Relaxed structures: WMo3Se2Te6

Sheets with different numbers of (001) layers were taken from layered WMo3Se2Te6, stacked as in the bulk. Indices refer to the conventional cell of the ordered crystal (Pm). Each sheet stands free in vacuum, and its atoms and in-plane lattice relaxed.

A sheet of WMo3Se2Te6 (Pm), 1 layer, relaxed in PBE+D3(BJ):
12
Lattice="6.1915 0 0 0 3.4051 0 0 0 23.4242" pbc="T T F"
Te 5.523 0 6.418
Te 2.462 1.703 6.92
Mo 4.844 1.703 8.397
W 0.97 0 8.576
Se 3.362 0 9.739
Te 0.301 1.703 10.567
Te 3.314 1.703 13.031
Te 0.18 0 13.704
Mo 3.952 0 15.03
Mo 1.739 1.703 15.249
Te 5.495 1.703 16.671
Se 2.359 0 16.995

A sheet of WMo3Se2Te6 (Pm), 2 layers, relaxed in PBE+D3(BJ):
24
Lattice="6.2079 0 0 0 3.4168 0 0 0 36.5497" pbc="T T F"
Te 5.564 0 6.438
Te 2.494 1.708 6.936
Mo 4.88 1.708 8.413
W 1.003 0 8.585
Se 3.397 0 9.74
Te 0.332 1.708 10.569
Te 3.325 1.708 12.958
Te 0.177 0 13.643
Mo 3.958 0 14.959
Mo 1.745 1.708 15.162
Te 5.515 1.708 16.539
Se 2.347 0 16.908
Te 4.642 0 19.627
Te 1.564 1.708 20.135
Mo 3.958 1.708 21.596
W 0.074 0 21.774
Se 2.475 0 22.925
Te 5.612 1.708 23.759
Te 2.43 1.708 26.159
Te 5.496 0 26.845
Mo 3.067 0 28.155
Mo 0.851 1.708 28.373
Te 4.614 1.708 29.788
Se 1.471 0 30.116
